Relaxed structures: CaGe2

One point defect at a time was put into CaGe2: Ca vacancy; Ca interstitial. The perfect cell has 24 atoms. Its lattice was held, and the atoms relaxed.

CaGe2 (R-3m), relaxed in r2SCAN (VASP):
{"group": "R-3m", "cell": {"a": 4.004, "c": 30.373}, "sites": [["Ca", "6c", 0, 0, 0.0806], ["Ge", "6c", 0, 0, 0.1847], ["Ge", "6c", 0, 0, 0.3501]]}

A neutral Ca vacancy in CaGe2 (R-3m), 24-atom cell, relaxed in r2SCAN (VASP):
{"group": "R3m", "cell": {"a": 8.008, "c": 30.373}, "sites": [["Ca", "3a", 0, 0, 0.4194], ["Ca", "9b", 0.0011, 0.5005, 0.581], ["Ca", "9b", 0.0038, 0.5019, 0.4192], ["Ge", "3a", 0, 0, 0.1492], ["Ge", "3a", 0, 0, 0.317], ["Ge", "3a", 0, 0, 0.6819], ["Ge", "3a", 0, 0, 0.8488], ["Ge", "9b", 0.0013, 0.5006, 0.3149], ["Ge", "9b", 0.0025, 0.5012, 0.1508], ["Ge", "9b", 0.0031, 0.5016, 0.6849], ["Ge", "9b", 0.1676, 0.3351, 0.1836]]}

A neutral Ca vacancy in CaGe2 (R-3m), 24-atom cell, relaxed in PBEsol (GPAW):
{"group": "R3m", "cell": {"a": 7.991, "c": 29.983}, "sites": [["Ca", "3a", 0, 0, 0.5805], ["Ca", "9b", 0.1671, 0.3342, 0.7531], ["Ca", "9b", 0.1679, 0.3357, 0.9135], ["Ge", "3a", 0, 0, 0.1512], ["Ge", "3a", 0, 0, 0.3169], ["Ge", "3a", 0, 0, 0.6839], ["Ge", "3a", 0, 0, 0.8503], ["Ge", "9b", 0.0039, 0.502, 0.1486], ["Ge", "9b", 0.1679, 0.3357, 0.0197], ["Ge", "9b", 0.1683, 0.3365, 0.183], ["Ge", "9b", 0.1687, 0.3373, 0.6479]]}

A neutral Ca interstitial in CaGe2 (R-3m), 24-atom cell, relaxed in r2SCAN (VASP):
{"group": "R3m", "cell": {"a": 8.008, "c": 30.373}, "sites": [["Ca", "3a", 0, 0, 0.0791], ["Ca", "3a", 0, 0, 0.533], ["Ca", "3a", 0, 0, 0.9257], ["Ca", "9b", 0.0107, 0.5054, 0.082], ["Ca", "9b", 0.035, 0.5175, 0.9235], ["Ge", "3a", 0, 0, 0.1849], ["Ge", "3a", 0, 0, 0.3505], ["Ge", "3a", 0, 0, 0.6426], ["Ge", "3a", 0, 0, 0.8073], ["Ge", "9b", 0.004, 0.502, 0.6542], ["Ge", "9b", 0.0122, 0.5061, 0.8158], ["Ge", "9b", 0.0134, 0.5067, 0.3501], ["Ge", "9b", 0.1882, 0.3764, 0.5176]]}

A neutral Ca interstitial in CaGe2 (R-3m), 24-atom cell, relaxed in PBEsol (GPAW):
{"group": "R3m", "cell": {"a": 7.991, "c": 29.983}, "sites": [["Ca", "3a", 0, 0, 0.0737], ["Ca", "3a", 0, 0, 0.4671], ["Ca", "3a", 0, 0, 0.9213], ["Ca", "9b", 0.1739, 0.3478, 0.2519], ["Ca", "9b", 0.1847, 0.3693, 0.4093], ["Ge", "3a", 0, 0, 0.195], ["Ge", "3a", 0, 0, 0.3583], ["Ge", "3a", 0, 0, 0.6502], ["Ge", "3a", 0, 0, 0.8148], ["Ge", "9b", 0.0445, 0.5223, 0.8154], ["Ge", "9b", 0.1699, 0.3398, 0.6787], ["Ge", "9b", 0.1722, 0.3443, 0.5179], ["Ge", "9b", 0.1749, 0.3498, 0.9825]]}
